Relaxed structures: MnRh

Films of MnRh with (110) faces were cut to different thicknesses. Each has the bulk's composition, and bare surfaces. The in-plane lattice was held at the bulk's, and all atoms relaxed.

MnRh (Pm-3m), spin-polarized, relaxed in LDA (VASP):
{"group": "Pm-3m", "cell": {"a": 2.954}, "sites": [["Mn", "1a", 0, 0, 0], ["Rh", "1b", 0.5, 0.5, 0.5]]}

The (110) surface of MnRh (Pm-3m), 4.2 Å film, spin-polarized, relaxed in LDA (VASP):
4
Lattice="2.9537 0 0 0 4.1771 0 0 0 15.0883" pbc="T T F"
Mn 0 2.089 6.434
Rh 1.477 0 6.642
Rh 1.477 2.089 8.446
Mn 0 0 8.654

The (110) surface of MnRh (Pm-3m), 8.4 Å film, spin-polarized, relaxed in LDA (VASP):
8
Lattice="2.9537 0 0 0 4.1771 0 0 0 19.2649" pbc="T T F"
Mn 0 2.089 6.436
Rh 1.477 0 6.662
Mn 0 0 8.604
Rh 1.477 2.089 8.602
Rh 1.477 0 10.663
Mn 0 2.089 10.661
Rh 1.477 2.089 12.603
Mn 0 0 12.828

The (110) surface of MnRh (Pm-3m), 12.5 Å film, spin-polarized, relaxed in LDA (VASP):
12
Lattice="2.9537 0 0 0 4.1771 0 0 0 23.4415" pbc="T T F"
Mn 0 2.089 6.437
Rh 1.477 0 6.654
Mn 0 0 8.604
Rh 1.477 2.089 8.601
Rh 1.477 0 10.681
Mn 0 2.089 10.673
Mn 0 0 12.768
Rh 1.477 2.089 12.76
Rh 1.477 0 14.841
Mn 0 2.089 14.837
Rh 1.477 2.089 16.788
Mn 0 0 17.005

The (110) surface of MnRh (Pm-3m), 16.7 Å film, spin-polarized, relaxed in LDA (VASP):
16
Lattice="2.9537 0 0 0 4.1771 0 0 0 27.6181" pbc="T T F"
Mn 0 2.089 6.442
Rh 1.477 0 6.658
Mn 0 0 8.601
Rh 1.477 2.089 8.609
Rh 1.477 0 10.677
Mn 0 2.089 10.676
Mn 0 0 12.772
Rh 1.477 2.089 12.756
Mn 0 2.089 14.846
Rh 1.477 0 14.862
Mn 0 0 16.942
Rh 1.477 2.089 16.941
Rh 1.477 0 19.009
Mn 0 2.089 19.018
Rh 1.477 2.089 20.96
Mn 0 0 21.176
